Computed properties of Ba4Bi2Se (I4/mmm)

This crystal was modelled from Ba4Bi2O (I4mm) by replacing O by Se.

We optimised the atoms and lattice with plane-wave HSE06 in VASP, keeping the symmetry. For comparison we relaxed it with r2SCAN (VASP) and the machine-learned potential MACE-MPA-0+D3(BJ).

Computing times, on virtual CPUs of a shared Intel Xeon server
Method | k-points | One run
HSE06 (VASP) | 3×3×3 | not given
r2SCAN (VASP) | 5×5×5 | not given
rSCAN (GPAW) | 5×5×5 | 22 min on 4 CPUs
mBEEF (VASP) | 5×5×5 | not given
Hartree-Fock (VASP) | 3×3×3 | not given
MACE-MPA-0+D3(BJ) | n/a | under 1 s on 1 CPU
One run is the wall time to compute the 7-atom cell from scratch, at fixed geometry with those k-points, plus any analysis of its bands, orbitals and charges, which differs between methods. Semilocal runs correct the energies, forces and stresses of HSE06 (VASP) for a coarse k-mesh, and a single run's time leaves them out.

A machine-learned potential finds that this structure, once disturbed, distorts and gains at least 78 meV per atom. Spin-orbit coupling is left out of the properties listed below, though the crystal holds Bi. The HSE06 k-mesh is coarse, which can put its gap about 0.05 eV off.

data_Ba4Bi2Se
_symmetry_space_group_name_H-M 'I4/mmm'
_symmetry_Int_Tables_number 139
_cell_length_a 5.98
_cell_length_b 5.98
_cell_length_c 18.453
_cell_angle_alpha 90
_cell_angle_beta 90
_cell_angle_gamma 90
loop_
_atom_site_label
_atom_site_fract_x
_atom_site_fract_y
_atom_site_fract_z
Se1 0 0 0.5
Ba1 0 0 0.3192
Ba2 0 0.5 0
Bi1 0 0 0.1311

Band gap (eV): HSE06 gives 0.72, r2SCAN gives 0.69
Formation energy (eV/atom): HSE06 gives −1.302, r2SCAN gives −1.362, MACE-MPA-0+D3(BJ) gives −1.082
Volume per atom (Å³): HSE06 gives 47.14, r2SCAN gives 47.39, MACE-MPA-0+D3(BJ) gives 46.61
Bulk modulus (GPa): MACE-MPA-0+D3(BJ) gives 26

In HSE06 the valence edge is mainly Bi p; the conduction edge is mainly Bi s and Ba s. Hartree-Fock typically makes a semiconductor's gap 5.9 eV too wide. Hartree-Fock in the program VASP disagrees on the band gap, giving 5.06 eV. LDA in the program Quantum ESPRESSO disagrees on the band gap, giving 0.14 eV.

At 0 K, local-orbital vdW-DF-cx in the program SIESTA finds it unstable, with imaginary vibration at the zone centre (down to 30i cm⁻¹).